Relaxed structures: MgCd5Se4Te2

In MgCd5Se4Te2, one Se atom in 12 (site 3 of 4) was replaced by P, Cl or Bi. All runs used one cell of 36 atoms, in which the atoms and the lattice relaxed.

MgCd5Se4Te2 (P3m1), relaxed in r2SCAN:
{"group": "P3m1", "cell": {"a": 4.421, "c": 21.649}, "sites": [["Cd", "1b", "1/3", "2/3", 0.0046], ["Cd", "1b", "1/3", "2/3", 0.6618], ["Cd", "1c", "2/3", "1/3", 0.1651], ["Cd", "1c", "2/3", "1/3", 0.5006], ["Cd", "1c", "2/3", "1/3", 0.8221], ["Mg", "1b", "1/3", "2/3", 0.3463], ["Se", "1b", "1/3", "2/3", 0.5386], ["Se", "1c", "2/3", "1/3", 0.0424], ["Se", "1c", "2/3", "1/3", 0.3775], ["Se", "1c", "2/3", "1/3", 0.6994], ["Te", "1b", "1/3", "2/3", 0.2166], ["Te", "1b", "1/3", "2/3", 0.8732]]}

MgCd5Se4Te2 (P3m1), relaxed in PBEsol:
{"group": "P3m1", "cell": {"a": 4.387, "c": 21.453}, "sites": [["Cd", "1b", "1/3", "2/3", 0.3378], ["Cd", "1b", "1/3", "2/3", 0.9957], ["Cd", "1c", "2/3", "1/3", 0.1777], ["Cd", "1c", "2/3", "1/3", 0.499], ["Cd", "1c", "2/3", "1/3", 0.8353], ["Mg", "1b", "1/3", "2/3", 0.6536], ["Se", "1b", "1/3", "2/3", 0.4612], ["Se", "1c", "2/3", "1/3", 0.3005], ["Se", "1c", "2/3", "1/3", 0.6222], ["Se", "1c", "2/3", "1/3", 0.9579], ["Te", "1b", "1/3", "2/3", 0.1269], ["Te", "1b", "1/3", "2/3", 0.784]]}

MgCd5Se4Te2 (P3m1), relaxed in r2SCAN+D4:
{"group": "P3m1", "cell": {"a": 4.403, "c": 21.568}, "sites": [["Cd", "1b", "1/3", "2/3", 0.165], ["Cd", "1b", "1/3", "2/3", 0.5006], ["Cd", "1b", "1/3", "2/3", 0.822], ["Cd", "1c", "2/3", "1/3", 0.0046], ["Cd", "1c", "2/3", "1/3", 0.6619], ["Mg", "1c", "2/3", "1/3", 0.3464], ["Se", "1b", "1/3", "2/3", 0.0424], ["Se", "1b", "1/3", "2/3", 0.3774], ["Se", "1b", "1/3", "2/3", 0.6993], ["Se", "1c", "2/3", "1/3", 0.5386], ["Te", "1c", "2/3", "1/3", 0.2168], ["Te", "1c", "2/3", "1/3", 0.8733]]}

P substituting for Se (site 3 of 4) in MgCd5Se4Te2 (P3m1), 1 in 12, relaxed in r2SCAN:
{"group": "P31m", "cell": {"a": 7.601, "c": 21.767}, "sites": [["Cd", "1a", 0, 0, 0.0034], ["Cd", "1a", 0, 0, 0.6529], ["Cd", "2b", "1/3", "2/3", 0.004], ["Cd", "2b", "1/3", "2/3", 0.6586], ["Cd", "3c", 0, 0.3154, 0.5036], ["Cd", "3c", 0, 0.3329, 0.1647], ["Cd", "3c", 0, 0.3339, 0.8189], ["Mg", "1a", 0, 0, 0.3512], ["Mg", "2b", "1/3", "2/3", 0.3506], ["P", "1a", 0, 0, 0.5383], ["Se", "2b", "1/3", "2/3", 0.5368], ["Se", "3c", 0, 0.3328, 0.699], ["Se", "3c", 0, 0.3331, 0.0432], ["Se", "3c", 0, 0.3343, 0.3783], ["Te", "1a", 0, 0, 0.2186], ["Te", "1a", 0, 0, 0.8733], ["Te", "2b", "1/3", "2/3", 0.2182], ["Te", "2b", "1/3", "2/3", 0.8738]]}

P substituting for Se (site 3 of 4) in MgCd5Se4Te2 (P3m1), 1 in 12, relaxed in PBEsol:
{"group": "P31m", "cell": {"a": 7.542, "c": 21.561}, "sites": [["Cd", "1a", 0, 0, 0.003], ["Cd", "1a", 0, 0, 0.6533], ["Cd", "2b", "1/3", "2/3", 0.0038], ["Cd", "2b", "1/3", "2/3", 0.6588], ["Cd", "3c", 0, 0.3158, 0.504], ["Cd", "3c", 0, 0.3325, 0.1644], ["Cd", "3c", 0, 0.3341, 0.819], ["Mg", "1a", 0, 0, 0.3519], ["Mg", "2b", "1/3", "2/3", 0.3506], ["P", "1a", 0, 0, 0.5384], ["Se", "2b", "1/3", "2/3", 0.5368], ["Se", "3c", 0, 0.3326, 0.6989], ["Se", "3c", 0, 0.3329, 0.0428], ["Se", "3c", 0, 0.3346, 0.3789], ["Te", "1a", 0, 0, 0.2185], ["Te", "1a", 0, 0, 0.8731], ["Te", "2b", "1/3", "2/3", 0.2176], ["Te", "2b", "1/3", "2/3", 0.8737]]}

P substituting for Se (site 3 of 4) in MgCd5Se4Te2 (P3m1), 1 in 12, relaxed in r2SCAN+D4:
{"group": "P31m", "cell": {"a": 7.569, "c": 21.687}, "sites": [["Cd", "1a", 0, 0, 0.0033], ["Cd", "1a", 0, 0, 0.6529], ["Cd", "2b", "1/3", "2/3", 0.0039], ["Cd", "2b", "1/3", "2/3", 0.6585], ["Cd", "3c", 0, 0.3156, 0.5036], ["Cd", "3c", 0, 0.3327, 0.1647], ["Cd", "3c", 0, 0.334, 0.8188], ["Mg", "1a", 0, 0, 0.3516], ["Mg", "2b", "1/3", "2/3", 0.3506], ["P", "1a", 0, 0, 0.5382], ["Se", "2b", "1/3", "2/3", 0.5366], ["Se", "3c", 0, 0.3327, 0.699], ["Se", "3c", 0, 0.333, 0.0432], ["Se", "3c", 0, 0.3344, 0.3782], ["Te", "1a", 0, 0, 0.2191], ["Te", "1a", 0, 0, 0.8734], ["Te", "2b", "1/3", "2/3", 0.2183], ["Te", "2b", "1/3", "2/3", 0.8739]]}

Cl substituting for Se (site 3 of 4) in MgCd5Se4Te2 (P3m1), 1 in 12, relaxed in r2SCAN:
{"group": "P31m", "cell": {"a": 7.711, "c": 21.604}, "sites": [["Cd", "1a", 0, 0, 0.3277], ["Cd", "1a", 0, 0, 0.9941], ["Cd", "2b", "1/3", "2/3", 0.3349], ["Cd", "2b", "1/3", "2/3", 0.9944], ["Cd", "3c", 0, 0.3333, 0.1771], ["Cd", "3c", 0, 0.3338, 0.836], ["Cd", "3c", 0, 0.3491, 0.5007], ["Cl", "1a", 0, 0, 0.4625], ["Mg", "1a", 0, 0, 0.6559], ["Mg", "2b", "1/3", "2/3", 0.6551], ["Se", "2b", "1/3", "2/3", 0.4601], ["Se", "3c", 0, 0.3313, 0.623], ["Se", "3c", 0, 0.3335, 0.9585], ["Se", "3c", 0, 0.334, 0.3016], ["Te", "1a", 0, 0, 0.1273], ["Te", "1a", 0, 0, 0.7848], ["Te", "2b", "1/3", "2/3", 0.1274], ["Te", "2b", "1/3", "2/3", 0.7842]]}

Cl substituting for Se (site 3 of 4) in MgCd5Se4Te2 (P3m1), 1 in 12, relaxed in PBEsol:
{"group": "P31m", "cell": {"a": 7.649, "c": 21.406}, "sites": [["Cd", "1a", 0, 0, 0.328], ["Cd", "1a", 0, 0, 0.9942], ["Cd", "2b", "1/3", "2/3", 0.3345], ["Cd", "2b", "1/3", "2/3", 0.9948], ["Cd", "3c", 0, 0.333, 0.1769], ["Cd", "3c", 0, 0.3341, 0.8363], ["Cd", "3c", 0, 0.3485, 0.5003], ["Cl", "1a", 0, 0, 0.4623], ["Mg", "1a", 0, 0, 0.6561], ["Mg", "2b", "1/3", "2/3", 0.6547], ["Se", "2b", "1/3", "2/3", 0.4597], ["Se", "3c", 0, 0.3311, 0.6227], ["Se", "3c", 0, 0.3337, 0.9589], ["Se", "3c", 0, 0.334, 0.3014], ["Te", "1a", 0, 0, 0.127], ["Te", "1a", 0, 0, 0.7857], ["Te", "2b", "1/3", "2/3", 0.1275], ["Te", "2b", "1/3", "2/3", 0.7848]]}

Cl substituting for Se (site 3 of 4) in MgCd5Se4Te2 (P3m1), 1 in 12, relaxed in r2SCAN+D4:
{"group": "P31m", "cell": {"a": 7.68, "c": 21.508}, "sites": [["Cd", "1a", 0, 0, 0.3283], ["Cd", "1a", 0, 0, 0.994], ["Cd", "2b", "1/3", "2/3", 0.3348], ["Cd", "2b", "1/3", "2/3", 0.9945], ["Cd", "3c", 0, 0.6518, 0.5004], ["Cd", "3c", 0, 0.666, 0.8361], ["Cd", "3c", 0, 0.6669, 0.1773], ["Cl", "1a", 0, 0, 0.4623], ["Mg", "1a", 0, 0, 0.6558], ["Mg", "2b", "1/3", "2/3", 0.6548], ["Se", "2b", "1/3", "2/3", 0.46], ["Se", "3c", 0, 0.6662, 0.3018], ["Se", "3c", 0, 0.6664, 0.9586], ["Se", "3c", 0, 0.6689, 0.623], ["Te", "1a", 0, 0, 0.1271], ["Te", "1a", 0, 0, 0.7848], ["Te", "2b", "1/3", "2/3", 0.1274], ["Te", "2b", "1/3", "2/3", 0.784]]}

Bi substituting for Se (site 3 of 4) in MgCd5Se4Te2 (P3m1), 1 in 12, spin-polarized, relaxed in r2SCAN:
{"group": "P31m", "cell": {"a": 7.672, "c": 21.899}, "sites": [["Bi", "1a", 0, 0, 0.5418], ["Cd", "1a", 0, 0, 0.0023], ["Cd", "1a", 0, 0, 0.6704], ["Cd", "2b", "1/3", "2/3", 0.0066], ["Cd", "2b", "1/3", "2/3", 0.6632], ["Cd", "3c", 0, 0.3291, 0.1637], ["Cd", "3c", 0, 0.3381, 0.8245], ["Cd", "3c", 0, 0.3495, 0.4955], ["Mg", "1a", 0, 0, 0.3477], ["Mg", "2b", "1/3", "2/3", 0.3413], ["Se", "2b", "1/3", "2/3", 0.5396], ["Se", "3c", 0, 0.3309, 0.0426], ["Se", "3c", 0, 0.3385, 0.3734], ["Se", "3c", 0, 0.3396, 0.7038], ["Te", "1a", 0, 0, 0.2179], ["Te", "1a", 0, 0, 0.8727], ["Te", "2b", "1/3", "2/3", 0.213], ["Te", "2b", "1/3", "2/3", 0.8769]]}

Bi substituting for Se (site 3 of 4) in MgCd5Se4Te2 (P3m1), 1 in 12, spin-polarized, relaxed in PBEsol:
{"group": "P31m", "cell": {"a": 7.608, "c": 21.687}, "sites": [["Bi", "1a", 0, 0, 0.5397], ["Cd", "1a", 0, 0, 0.0018], ["Cd", "1a", 0, 0, 0.6684], ["Cd", "2b", "1/3", "2/3", 0.0066], ["Cd", "2b", "1/3", "2/3", 0.6629], ["Cd", "3c", 0, 0.3275, 0.1636], ["Cd", "3c", 0, 0.3384, 0.8238], ["Cd", "3c", 0, 0.3495, 0.4967], ["Mg", "1a", 0, 0, 0.3514], ["Mg", "2b", "1/3", "2/3", 0.342], ["Se", "2b", "1/3", "2/3", 0.5397], ["Se", "3c", 0, 0.3306, 0.0424], ["Se", "3c", 0, 0.3387, 0.7034], ["Se", "3c", 0, 0.3396, 0.3739], ["Te", "1a", 0, 0, 0.2191], ["Te", "1a", 0, 0, 0.8724], ["Te", "2b", "1/3", "2/3", 0.2124], ["Te", "2b", "1/3", "2/3", 0.8769]]}

Bi substituting for Se (site 3 of 4) in MgCd5Se4Te2 (P3m1), 1 in 12, spin-polarized, relaxed in r2SCAN+D4:
{"group": "P31m", "cell": {"a": 7.64, "c": 21.817}, "sites": [["Bi", "1a", 0, 0, 0.5418], ["Cd", "1a", 0, 0, 0.002], ["Cd", "1a", 0, 0, 0.6706], ["Cd", "2b", "1/3", "2/3", 0.0068], ["Cd", "2b", "1/3", "2/3", 0.663], ["Cd", "3c", 0, 0.3287, 0.1637], ["Cd", "3c", 0, 0.3385, 0.8244], ["Cd", "3c", 0, 0.3493, 0.4955], ["Mg", "1a", 0, 0, 0.348], ["Mg", "2b", "1/3", "2/3", 0.3414], ["Se", "2b", "1/3", "2/3", 0.5396], ["Se", "3c", 0, 0.3307, 0.0426], ["Se", "3c", 0, 0.3386, 0.3733], ["Se", "3c", 0, 0.3396, 0.7037], ["Te", "1a", 0, 0, 0.2183], ["Te", "1a", 0, 0, 0.8726], ["Te", "2b", "1/3", "2/3", 0.2132], ["Te", "2b", "1/3", "2/3", 0.8772]]}
